Relaxed structures: WMo3STe7

One point defect at a time was put into WMo3STe7: Mo vacancy (site 2 of 3); Mo vacancy (site 3 of 3); Te vacancy (site 1 of 7). The perfect cell has 36 atoms. Its lattice was held, and the atoms relaxed.

A neutral Mo vacancy (site 3 of 3) in WMo3STe7 (P3m1), 36-atom cell, spin-polarized, relaxed in rev-vdW-DF2 (VASP):
{"group": "P31m", "cell": {"a": 6.042, "c": 27.689}, "sites": [["Mo", "1a", 0, 0, 0.8637], ["Mo", "2b", "1/3", "2/3", 0.3775], ["Mo", "2b", "1/3", "2/3", 0.8637], ["Mo", "3c", 0, 0.6659, 0.6334], ["S", "3c", 0, 0.6667, 0.8122], ["Te", "1a", 0, 0, 0.0541], ["Te", "1a", 0, 0, 0.1863], ["Te", "1a", 0, 0, 0.5675], ["Te", "1a", 0, 0, 0.6994], ["Te", "2b", "1/3", "2/3", 0.0535], ["Te", "2b", "1/3", "2/3", 0.1872], ["Te", "2b", "1/3", "2/3", 0.5669], ["Te", "2b", "1/3", "2/3", 0.6996], ["Te", "3c", 0, 0.6667, 0.9309], ["Te", "3c", 0, 0.6823, 0.4432], ["Te", "3c", 0, 0.6833, 0.3118], ["W", "3c", 0, 0.6645, 0.1201]]}
